Relaxed structures: MgMoO4

The amount of Ga in MgMoO4 was varied, by putting it in place of one Mg atom (site 2 of 2) in cells of 48 and 24 atoms. In each cell the atoms and the lattice relaxed.

MgMoO4 (C2/m), relaxed in HISS:
{"group": "C2/m", "cell": {"a": 10.256, "b": 9.253, "c": 7.004, "beta": 106.92}, "sites": [["Mg", "4g", 0, 0.1797, 0], ["Mg", "4i", 0.2011, 0, 0.3584], ["Mo", "4h", 0, 0.2506, 0.5], ["Mo", "4i", 0.2295, 0.5, 0.0948], ["O", "4i", 0.142, 0, 0.0384], ["O", "4i", 0.2014, 0, 0.648], ["O", "8j", 0.0413, 0.1535, 0.3056], ["O", "8j", 0.1344, 0.346, 0.0292], ["O", "8j", 0.14, 0.3555, 0.6062]]}

Ga substituting for Mg (site 2 of 2) in MgMoO4 (C2/m), 12.5% Ga, spin-polarized, relaxed in r2SCAN:
48
Lattice="3.0651 -4.6115 6.6894 3.0651 4.6115 6.6894 -10.2105 0 0.1586" pbc="T T T"
O -8.83 0 0.446
Mo -2.889 0 0.748
O -2.61 0 2.501
Ga -8.945 0 2.552
O -7.48 -1.314 2.746
O -7.48 1.314 2.746
Mo -6.176 -2.289 3.445
Mo -0.984 -2.206 3.409
Mo -0.984 2.206 3.409
Mo -6.176 2.289 3.445
O -4.935 -1.305 4.145
O -4.935 1.305 4.145
O 0.529 0 4.17
Mg -3.352 0 4.409
O -1.878 -1.432 4.772
O -1.878 1.432 4.772
Mo 0.897 0 6.01
O 1.665 -1.54 6.366
O 1.665 1.54 6.366
O -3.4 0 6.542
O -3.323 -3.17 6.666
Mg 3.045 -2.939 6.66
Mg 3.045 2.939 6.66
O -3.323 3.17 6.666
Mg -1.99 -1.623 6.803
Mg -1.99 1.623 6.803
O -0.706 -3.181 7.034
O -5.842 -1.437 6.972
O -5.842 1.437 6.972
O -0.706 3.181 7.034
O -0.674 0 7.081
Mo -4.998 0 7.446
O 2.968 -3.22 8.69
O 2.968 3.22 8.69
O -2.266 -1.409 8.849
O -2.266 1.409 8.849
O -4.84 0 9.201
Mg -0.646 0 9.165
O 0.874 -1.4 9.355
O 0.874 1.4 9.355
O 3.285 -1.377 10.8
O 3.285 1.377 10.8
Mg 4.787 0 10.983
O -1.227 0 11.13
O -3.857 -1.39 11.468
O -3.857 1.39 11.468
Mo -1.094 0 12.881
O 4.782 0 13.117

Ga substituting for Mg (site 2 of 2) in MgMoO4 (C2/m), 12.5% Ga, spin-polarized, relaxed in PBEsol:
48
Lattice="3.0814 -4.6231 6.6892 3.0814 4.6231 6.6892 -10.2435 0 0.1489" pbc="T T T"
O -8.87 0 0.455
Mo -2.918 0 0.71
O -0.101 -1.386 2.038
O -0.101 1.386 2.038
Ga -8.942 0 2.536
O -2.67 0 2.46
O -7.487 -1.337 2.718
O -7.487 1.337 2.718
Mo -1.004 -2.254 3.398
Mo -1.004 2.254 3.398
O -4.96 -1.309 4.137
O -4.96 1.309 4.137
O 0.632 0 4.25
Mg -3.375 0 4.379
O -1.875 -1.42 4.745
O -1.875 1.42 4.745
O -6.959 -3.215 4.788
O -6.959 3.215 4.788
Mo 0.896 0 6.037
O 1.747 -1.458 6.454
O -3.394 0 6.526
O 1.747 1.458 6.454
O -3.354 -3.168 6.628
O -3.354 3.168 6.628
Mg -7.152 -2.96 6.831
Mg -2.028 -1.653 6.777
Mg -2.028 1.653 6.777
Mg -7.152 2.96 6.831
O -0.701 -3.18 6.976
O -5.836 -1.443 6.988
O -0.667 0 7.026
O -5.836 1.443 6.988
O -0.701 3.18 6.976
Mo -4.987 0 7.447
O -2.249 -1.414 8.824
O -2.249 1.414 8.824
O -4.8 0 9.201
Mg -0.675 0 9.174
O 0.855 -1.376 9.34
O 0.855 1.376 9.34
Mo -3.109 -2.312 10.123
Mo -3.109 2.312 10.123
O 3.3 -1.36 10.804
O 3.3 1.36 10.804
Mg 4.82 0 10.984
O -1.278 0 11.109
Mo -1.106 0 12.861
O 4.82 0 13.131

Ga substituting for Mg (site 2 of 2) in MgMoO4 (C2/m), 12.5% Ga, spin-polarized, relaxed in HISS:
48
Lattice="3.078 -4.6062 6.6637 3.078 4.6062 6.6637 -10.1773 0 0.1232" pbc="T T T"
O -8.781 0 0.427
Mo -2.896 0 0.72
O -2.632 0 2.449
Ga -8.902 0 2.533
O -7.435 -1.308 2.718
O -7.435 1.308 2.718
Mo -6.149 -2.273 3.404
Mo -0.96 -2.223 3.387
Mo -0.96 2.223 3.387
Mo -6.149 2.273 3.404
O -4.926 -1.302 4.09
O -4.926 1.302 4.09
O 0.597 0 4.158
Mg -3.331 0 4.362
O -1.841 -1.43 4.711
O -1.841 1.43 4.711
Mo 0.955 0 6.006
O 1.674 -1.551 6.347
O 1.674 1.551 6.347
O -3.388 0 6.49
O -3.286 -3.184 6.599
Mg 3.051 -2.93 6.64
Mg 3.051 2.93 6.64
O -3.286 3.184 6.599
Mg -1.947 -1.614 6.751
Mg -1.947 1.614 6.751
O -5.807 -1.415 6.928
O -5.807 1.415 6.928
O -0.694 -3.2 6.987
O -0.649 0 7.043
O -0.694 3.2 6.987
Mo -4.967 0 7.387
O 2.979 -3.22 8.676
O 2.979 3.22 8.676
O -2.248 -1.421 8.803
O -2.248 1.421 8.803
O -4.807 0 9.118
Mg -0.618 0 9.105
O 0.933 -1.387 9.328
O 0.933 1.387 9.328
O 3.301 -1.369 10.743
O 3.301 1.369 10.743
Mg 4.817 0 10.945
O -1.184 0 11.081
O -3.798 -1.397 11.378
O -3.798 1.397 11.378
Mo -1.04 0 12.808
O 4.8 0 13.071

Ga substituting for Mg (site 2 of 2) in MgMoO4 (C2/m), 12.5% Ga, spin-polarized, relaxed in HSE06:
48
Lattice="3.112 -4.6362 6.6992 3.112 4.6362 6.6992 -10.2271 0 0.0949" pbc="T T T"
O -8.826 0 0.406
Mo -2.919 0 0.706
O -2.669 0 2.443
Ga -8.936 0 2.522
O -7.455 -1.316 2.705
O -7.455 1.316 2.705
Mo -6.166 -2.283 3.402
Mo -0.956 -2.251 3.399
Mo -6.166 2.283 3.402
Mo -0.956 2.251 3.399
O -4.937 -1.308 4.099
O -4.937 1.308 4.099
O 0.619 0 4.188
Mg -3.338 0 4.367
O -1.844 -1.439 4.721
O -1.844 1.439 4.721
Mo 0.982 0 6.036
O 1.703 -1.56 6.381
O 1.703 1.56 6.381
O -3.383 0 6.505
O -3.279 -3.204 6.616
O -3.279 3.204 6.616
Mg 3.083 -2.947 6.678
Mg 3.083 2.947 6.678
Mg -1.936 -1.625 6.771
Mg -1.936 1.625 6.771
O -5.821 -1.426 6.94
O -5.821 1.426 6.94
O -0.681 -3.218 6.998
O -0.681 3.218 6.998
O -0.635 0 7.07
Mo -4.976 0 7.401
O 3.018 -3.24 8.724
O 3.018 3.24 8.724
O -2.223 -1.431 8.834
O -2.223 1.431 8.834
O -4.815 0 9.14
Mg -0.595 0 9.14
O 0.964 -1.386 9.366
O 0.964 1.386 9.366
O 3.348 -1.37 10.8
O 3.348 1.37 10.8
Mg 4.873 0 11.002
O -1.148 0 11.123
O -3.79 -1.407 11.413
O -3.79 1.407 11.413
Mo -1.003 0 12.86
O 4.865 0 13.138

Ga substituting for Mg (site 2 of 2) in MgMoO4 (C2/m), 25% Ga, spin-polarized, relaxed in r2SCAN:
24
Lattice="5.0857 -4.5946 -0.0997 5.0857 4.5946 -0.0997 -2.0596 0 6.7634" pbc="T T T"
Mg 5.101 -2.947 -0.094
Mg 5.101 2.947 -0.094
O 6.409 -1.435 0.077
O 6.409 1.435 0.077
O 1.372 0 0.323
Mo 7.268 0 0.518
O 4.956 -3.211 1.942
O 4.956 3.211 1.942
O 7.498 0 2.272
Ga 1.304 0 2.388
O 2.72 -1.354 2.557
O 2.72 1.354 2.557
Mo 4.029 -2.331 3.274
Mo 4.029 2.331 3.274
O 5.266 -1.33 3.968
O 5.266 1.33 3.968
O 0.686 0 4.239
Mg 6.804 0 4.187
O 3.233 -3.185 4.648
O 3.233 3.185 4.648
Mo 0.876 0 6.038
O 6.777 0 6.324
O 1.694 -1.467 6.485
O 1.694 1.467 6.485

Ga substituting for Mg (site 2 of 2) in MgMoO4 (C2/m), 25% Ga, spin-polarized, relaxed in PBEsol:
24
Lattice="5.0922 -4.6038 -0.0966 5.0922 4.6038 -0.0966 -2.058 0 6.7686" pbc="T T T"
Mg 5.11 -2.952 -0.091
Mg 5.11 2.952 -0.091
O 6.422 -1.437 0.083
O 6.422 1.437 0.083
O 1.374 0 0.315
Mo 7.283 0 0.524
O 4.964 -3.219 1.951
O 4.964 3.219 1.951
O 7.516 0 2.28
Ga 1.313 0 2.399
O 2.737 -1.359 2.554
O 2.737 1.359 2.554
Mo 4.034 -2.342 3.279
Mo 4.034 2.342 3.279
O 5.261 -1.329 3.975
O 5.261 1.329 3.975
Mg 6.808 0 4.193
O 0.673 0 4.254
O 3.232 -3.194 4.652
O 3.232 3.194 4.652
Mo 0.88 0 6.047
O 6.795 0 6.337
O 1.707 -1.464 6.49
O 1.707 1.464 6.49

Ga substituting for Mg (site 2 of 2) in MgMoO4 (C2/m), 25% Ga, spin-polarized, relaxed in HISS:
24
Lattice="5.0469 -4.6231 -0.0727 5.0469 4.6231 -0.0727 -2.0092 0 6.6955" pbc="T T T"
Mg 5.056 -2.97 -0.064
Mg 5.056 2.97 -0.064
O 6.309 -1.401 0.125
O 6.309 1.401 0.125
O 1.373 0 0.417
Mo 7.18 0 0.545
O 4.886 -3.219 1.976
O 4.886 3.219 1.976
O 7.4 0 2.276
Ga 1.337 0 2.362
O 2.787 -1.352 2.577
O 2.787 1.352 2.577
Mo 4.04 -2.328 3.279
Mo 4.04 2.328 3.279
O 5.23 -1.324 3.959
O 5.23 1.324 3.959
O 0.79 0 4.147
Mg 6.786 0 4.199
O 3.272 -3.217 4.595
O 3.272 3.217 4.595
Mo 0.966 0 5.995
O 6.73 0 6.3
O 1.651 -1.554 6.387
O 1.651 1.554 6.387

Ga substituting for Mg (site 2 of 2) in MgMoO4 (C2/m), 25% Ga, spin-polarized, relaxed in HSE06:
24
Lattice="5.0707 -4.6544 -0.059 5.0707 4.6544 -0.059 -2.0002 0 6.7219" pbc="T T T"
Mg 5.078 -2.987 -0.051
Mg 5.078 2.987 -0.051
O 6.334 -1.412 0.139
O 6.334 1.412 0.139
O 1.379 0 0.418
Mo 7.207 0 0.565
O 4.92 -3.241 2.001
O 4.92 3.241 2.001
O 7.422 0 2.304
Ga 1.351 0 2.377
O 2.816 -1.357 2.592
O 2.816 1.357 2.592
Mo 4.071 -2.337 3.307
Mo 4.071 2.337 3.307
O 5.27 -1.331 3.998
O 5.27 1.331 3.998
O 0.82 0 4.176
Mg 6.829 0 4.237
O 3.293 -3.238 4.624
O 3.293 3.238 4.624
Mo 0.991 0 6.025
O 6.782 0 6.35
O 1.676 -1.563 6.425
O 1.676 1.563 6.425
